Relaxed structures: BaMgSe2

Hydrostatic pressure was applied to BaMgSe2. The atoms and the lattice relaxed at each pressure.

BaMgSe2 (R-3m), at 2 GPa, relaxed in PBE (VASP):
{"group": "R-3m", "cell": {"a": 4.251, "c": 20.913}, "sites": [["Ba", "3a", 0, 0, 0], ["Mg", "3b", 0, 0, 0.5], ["Se", "6c", 0, 0, 0.2341]]}

BaMgSe2 (R-3m), at 4 GPa, relaxed in PBE (VASP):
{"group": "R-3m", "cell": {"a": 4.197, "c": 20.715}, "sites": [["Ba", "3a", 0, 0, 0], ["Mg", "3b", 0, 0, 0.5], ["Se", "6c", 0, 0, 0.2339]]}

BaMgSe2 (R-3m), at 6 GPa, relaxed in PBE (VASP):
{"group": "R-3m", "cell": {"a": 4.15, "c": 20.55}, "sites": [["Ba", "3a", 0, 0, 0], ["Mg", "3b", 0, 0, 0.5], ["Se", "6c", 0, 0, 0.2337]]}
